Relaxed structures: SnC

Films of SnC with (10-10) faces were cut to different thicknesses. Hydrogen caps every broken bond. The in-plane lattice was held at the bulk's, and all atoms relaxed.

The (10-10) surface of SnC (P63mc), 6.1 Å film, hydrogen-capped, relaxed in PBEsol (GPAW):
12
Lattice="3.5486 0 0 0 5.8104 0 0 0 20.3981" pbc="T T F"
H 1.774 3.455 6.51
H 1.774 0.374 7.165
C 1.774 0.744 8.208
Sn 1.774 2.907 8.156
C 0 3.628 9.173
Sn 0 5.806 9.179
C 0 0.723 11.225
Sn 0 2.9 11.219
Sn 1.774 0.001 12.242
C 1.774 3.65 12.19
H 1.774 3.279 13.233
H 1.774 0.55 13.888

The (10-10) surface of SnC (P63mc), 9.2 Å film, hydrogen-capped, relaxed in PBEsol (GPAW):
16
Lattice="3.5486 0 0 0 5.8104 0 0 0 23.4715" pbc="T T F"
H 1.774 3.455 6.511
H 1.774 0.375 7.163
C 1.774 0.744 8.206
Sn 1.774 2.906 8.157
C 0 3.631 9.172
Sn 0 5.807 9.179
C 0 0.722 11.224
Sn 0 2.906 11.222
Sn 1.774 0.001 12.249
C 1.774 3.628 12.248
C 1.774 0.725 14.3
Sn 1.774 2.901 14.293
Sn 0 0 15.314
C 0 3.649 15.266
H 0 3.28 16.308
H 0 0.55 16.96

The (10-10) surface of SnC (P63mc), 12.3 Å film, hydrogen-capped, relaxed in PBEsol (GPAW):
20
Lattice="3.5486 0 0 0 5.8104 0 0 0 26.5449" pbc="T T F"
H 1.774 3.456 6.512
H 1.774 0.375 7.161
C 1.774 0.744 8.204
Sn 1.774 2.905 8.157
C 0 3.63 9.172
Sn 0 5.806 9.178
C 0 0.723 11.222
Sn 0 2.906 11.222
Sn 1.774 0.002 12.249
C 1.774 3.63 12.246
C 1.774 0.725 14.299
Sn 1.774 2.908 14.295
Sn 0 0 15.322
C 0 3.628 15.322
C 0 0.725 17.373
Sn 0 2.901 17.367
C 1.774 3.649 18.341
Sn 1.774 0 18.388
H 1.774 3.281 19.383
H 1.774 0.551 20.033

The (10-10) surface of SnC (P63mc), 15.4 Å film, hydrogen-capped, relaxed in PBEsol (GPAW):
24
Lattice="3.5486 0 0 0 5.8104 0 0 0 29.6183" pbc="T T F"
H 1.774 3.456 6.511
H 1.774 0.375 7.161
C 1.774 0.744 8.204
Sn 1.774 2.905 8.157
C 0 3.63 9.171
Sn 0 5.806 9.177
C 0 0.722 11.221
Sn 0 2.905 11.222
Sn 1.774 0.003 12.249
C 1.774 3.63 12.245
C 1.774 0.725 14.298
Sn 1.774 2.907 14.296
Sn 0 0.002 15.323
C 0 3.63 15.32
C 0 0.725 17.373
Sn 0 2.908 17.37
Sn 1.774 0 18.396
C 1.774 3.628 18.397
C 1.774 0.725 20.447
Sn 1.774 2.901 20.441
C 0 3.649 21.415
Sn 0 0 21.462
H 0 3.281 22.458
H 0 0.551 23.107
